LiGePSe (R3m)

LiGePSe was built from CuGePSe (R3m) by replacing Cu by Li.

Our DFT code relaxed the cell in r2SCAN, with our DFT code's soft PAW datasets, plane waves to 500 eV, Gaussian smearing of 0.1 eV. A copy was also relaxed with the hybrid HSE06 (our DFT code) and PBEsol (our DFT code).

Computing times, on virtual CPUs of a shared AMD EPYC server
Method | k-points | One run
r2SCAN (our DFT code) | 11×11×11 | 1.7 min on 1 CPU
PBEsol (our DFT code) | 11×11×11 | 64 s on 1 CPU
revTPSS (VASP) | 11×11×11 | not given
OFR2 (VASP) | 11×11×11 | not given
HSE06 (our DFT code) | 10×10×10 | 57 s on 8 CPUs
HSE12s (our DFT code) | 10×10×10 | 74 s on 8 CPUs
RPA@r2SCAN (VASP) | n/a | not given
One run is the wall time to compute the 4-atom cell from scratch, at fixed geometry with those k-points, plus any analysis of its bands, orbitals and charges, which differs between methods. The RPA's time for a cell covers about twenty starts of its program, on the primitive cell and several k-meshes, which count as one run.

The formation energy's elemental references include orthorhombic P.

data_LiGePSe
_symmetry_space_group_name_H-M 'R3m'
_symmetry_Int_Tables_number 160
_cell_length_a 3.84
_cell_length_b 3.84
_cell_length_c 20.196
_cell_angle_alpha 90
_cell_angle_beta 90
_cell_angle_gamma 120
loop_
_atom_site_label
_atom_site_fract_x
_atom_site_fract_y
_atom_site_fract_z
P1 0 0 0.1233
Li1 0 0 0.9954
Ge1 0 0 0.5054
Se1 0 0 0.6186

Li has 1 P at 2.58 and 3 Se at 2.38 Å; Ge has 3 P at 2.43 and 1 Se at 2.29 Å.

Property | Method and value
Band gap (eV) | r2SCAN gives 0.36, HSE06 gives 0.84, PBEsol gives 0.02
Formation energy (eV/atom) | r2SCAN gives −0.535, HSE06 gives −0.521, PBEsol gives −0.434
Volume per atom (Å³) | r2SCAN gives 21.49, HSE06 gives 21.42, PBEsol gives 21.16
Harmonic-mean electron mass (m_e) | r2SCAN gives 0.111, HSE06 gives 0.125
Harmonic-mean hole mass (m_e) | r2SCAN gives 0.41, HSE06 gives 0.46
Highest TO phonon at Γ (cm⁻¹) | r2SCAN gives 431, HSE06 gives 432, PBEsol gives 433

In r2SCAN the gap is direct; the valence edge is mainly Se p; the conduction edge is mainly Ge s, P s and P p.

At 0 K, r2SCAN finds no imaginary vibration at the zone centre. The RPA's numerical error is about 5 meV per atom in a crystal with a clear gap and 15 in one without, or at times three times that, so it doesn't resolve smaller differences. In RPA@r2SCAN (VASP), at the r2SCAN geometry, this crystal's formation energy from the elements is −0.541 eV/atom.